Relaxed structures: LiBaOH

One point defect at a time was put into LiBaOH: H vacancy; O vacancy; Ba vacancy. The perfect cell has 32 atoms. Its lattice was held, and the atoms relaxed.

LiBaOH (P4/nmm), relaxed in r2SCAN+D3(BJ):
{"group": "P4/nmm", "origin": 2, "cell": {"a": 3.877, "c": 7.625}, "sites": [["Ba", "2c", 0.25, 0.25, 0.6815], ["H", "2a", 0.25, 0.75, 0], ["Li", "2c", 0.25, 0.25, 0.095], ["O", "2c", 0.25, 0.25, 0.3404]]}

A neutral H vacancy in LiBaOH (P4/nmm), 32-atom cell, spin-polarized, relaxed in r2SCAN:
{"group": "I-4m2", "cell": {"a": 7.801, "c": 15.354}, "sites": [["Ba", "8i", 0, 0.2491, 0.6607], ["Ba", "8i", 0, 0.2507, 0.1598], ["H", "2b", 0, 0, 0.5], ["H", "4f", 0, 0.5, 0.501], ["H", "8g", 0.2461, 0.2461, 0], ["Li", "8i", 0, 0.2492, 0.4521], ["Li", "8i", 0, 0.2583, 0.9506], ["O", "8i", 0, 0.2495, 0.3302], ["O", "8i", 0, 0.2515, 0.829]]}

A neutral H vacancy in LiBaOH (P4/nmm), 32-atom cell, spin-polarized, relaxed in PBEsol:
{"group": "I-4m2", "cell": {"a": 7.719, "c": 15.183}, "sites": [["Ba", "8i", 0, 0.249, 0.6606], ["Ba", "8i", 0, 0.2508, 0.1598], ["H", "2b", 0, 0, 0.5], ["H", "4f", 0, 0.5, 0.5007], ["H", "8g", 0.2455, 0.2455, 0], ["Li", "8i", 0, 0.2492, 0.4525], ["Li", "8i", 0, 0.2581, 0.951], ["O", "8i", 0, 0.2493, 0.3293], ["O", "8i", 0, 0.2511, 0.8283]]}

A neutral H vacancy in LiBaOH (P4/nmm), 32-atom cell, spin-polarized, relaxed in r2SCAN+D3(BJ):
{"group": "I-4m2", "cell": {"a": 7.755, "c": 15.25}, "sites": [["Ba", "8i", 0, 0.2491, 0.6601], ["Ba", "8i", 0, 0.2506, 0.1594], ["H", "2b", 0, 0, 0.5], ["H", "4f", 0, 0.5, 0.5009], ["H", "8g", 0.2461, 0.2461, 0], ["Li", "8i", 0, 0.2493, 0.4527], ["Li", "8i", 0, 0.258, 0.9513], ["O", "8i", 0, 0.2495, 0.3304], ["O", "8i", 0, 0.2513, 0.8293]]}

A neutral O vacancy in LiBaOH (P4/nmm), 32-atom cell, spin-polarized, relaxed in r2SCAN:
{"group": "I4mm", "cell": {"a": 7.801, "c": 15.354}, "sites": [["Ba", "2a", 0, 0, 0.3471], ["Ba", "2a", 0, 0, 0.8413], ["Ba", "4b", 0, 0.5, 0.3393], ["Ba", "8c", 0.245, 0.245, 0.6594], ["H", "8d", 0, 0.2494, 0.9992], ["H", "8d", 0, 0.25, 0.5012], ["Li", "2a", 0, 0, 0.0403], ["Li", "2a", 0, 0, 0.5478], ["Li", "4b", 0, 0.5, 0.0477], ["Li", "8c", 0.2483, 0.2483, 0.9521], ["O", "2a", 0, 0, 0.6718], ["O", "4b", 0, 0.5, 0.1697], ["O", "8c", 0.2497, 0.2497, 0.8299]]}

A neutral O vacancy in LiBaOH (P4/nmm), 32-atom cell, spin-polarized, relaxed in PBEsol:
{"group": "I4mm", "cell": {"a": 7.719, "c": 15.183}, "sites": [["Ba", "2a", 0, 0, 0.3467], ["Ba", "2a", 0, 0, 0.8414], ["Ba", "4b", 0, 0.5, 0.3396], ["Ba", "8c", 0.2448, 0.2448, 0.6597], ["H", "8d", 0, 0.2492, 0.9997], ["H", "8d", 0, 0.2498, 0.5009], ["Li", "2a", 0, 0, 0.0395], ["Li", "2a", 0, 0, 0.547], ["Li", "4b", 0, 0.5, 0.0473], ["Li", "8c", 0.2489, 0.2489, 0.9526], ["O", "2a", 0, 0, 0.6724], ["O", "4b", 0, 0.5, 0.1706], ["O", "8c", 0.2497, 0.2497, 0.3288]]}

A neutral O vacancy in LiBaOH (P4/nmm), 32-atom cell, spin-polarized, relaxed in r2SCAN+D3(BJ):
{"group": "I4mm", "cell": {"a": 7.755, "c": 15.25}, "sites": [["Ba", "2a", 0, 0, 0.3469], ["Ba", "2a", 0, 0, 0.8416], ["Ba", "4b", 0, 0.5, 0.3398], ["Ba", "8c", 0.2454, 0.2454, 0.6588], ["H", "8d", 0, 0.2494, 0.9996], ["H", "8d", 0, 0.2502, 0.5011], ["Li", "2a", 0, 0, 0.0404], ["Li", "2a", 0, 0, 0.5472], ["Li", "4b", 0, 0.5, 0.0471], ["Li", "8c", 0.2487, 0.2487, 0.9526], ["O", "2a", 0, 0, 0.6717], ["O", "4b", 0, 0.5, 0.1695], ["O", "8c", 0.2497, 0.2497, 0.83]]}

A neutral Ba vacancy in LiBaOH (P4/nmm), 32-atom cell, spin-polarized, relaxed in r2SCAN:
{"group": "I4mm", "cell": {"a": 7.801, "c": 15.354}, "sites": [["Ba", "2a", 0, 0, 0.8373], ["Ba", "4b", 0, 0.5, 0.3425], ["Ba", "8c", 0.2439, 0.2439, 0.1644], ["H", "8d", 0, 0.2567, 0.9994], ["H", "8d", 0, 0.2572, 0.5035], ["Li", "2a", 0, 0, 0.0371], ["Li", "2a", 0, 0, 0.5427], ["Li", "4b", 0, 0.5, 0.0511], ["Li", "8c", 0.2359, 0.2359, 0.4492], ["O", "2a", 0, 0, 0.1535], ["O", "2a", 0, 0, 0.6644], ["O", "4b", 0, 0.5, 0.1731], ["O", "8c", 0.2323, 0.2323, 0.8312]]}

A neutral Ba vacancy in LiBaOH (P4/nmm), 32-atom cell, spin-polarized, relaxed in PBEsol:
{"group": "I4mm", "cell": {"a": 7.719, "c": 15.183}, "sites": [["Ba", "2a", 0, 0, 0.8376], ["Ba", "4b", 0, 0.5, 0.3424], ["Ba", "8c", 0.2438, 0.2438, 0.1653], ["H", "8d", 0, 0.2568, 0.9987], ["H", "8d", 0, 0.2576, 0.5046], ["Li", "2a", 0, 0, 0.036], ["Li", "2a", 0, 0, 0.5425], ["Li", "4b", 0, 0.5, 0.0508], ["Li", "8c", 0.2363, 0.2363, 0.449], ["O", "2a", 0, 0, 0.1533], ["O", "2a", 0, 0, 0.6649], ["O", "4b", 0, 0.5, 0.1737], ["O", "8c", 0.2329, 0.2329, 0.8301]]}

A neutral Ba vacancy in LiBaOH (P4/nmm), 32-atom cell, spin-polarized, relaxed in r2SCAN+D3(BJ):
{"group": "I4mm", "cell": {"a": 7.755, "c": 15.25}, "sites": [["Ba", "2a", 0, 0, 0.838], ["Ba", "4b", 0, 0.5, 0.343], ["Ba", "8c", 0.244, 0.244, 0.1638], ["H", "8d", 0, 0.2565, 0.9994], ["H", "8d", 0, 0.2567, 0.5036], ["Li", "2a", 0, 0, 0.0366], ["Li", "2a", 0, 0, 0.5417], ["Li", "4b", 0, 0.5, 0.0503], ["Li", "8c", 0.2355, 0.2355, 0.4499], ["O", "2a", 0, 0, 0.1537], ["O", "2a", 0, 0, 0.6642], ["O", "4b", 0, 0.5, 0.1728], ["O", "8c", 0.2329, 0.2329, 0.8314]]}
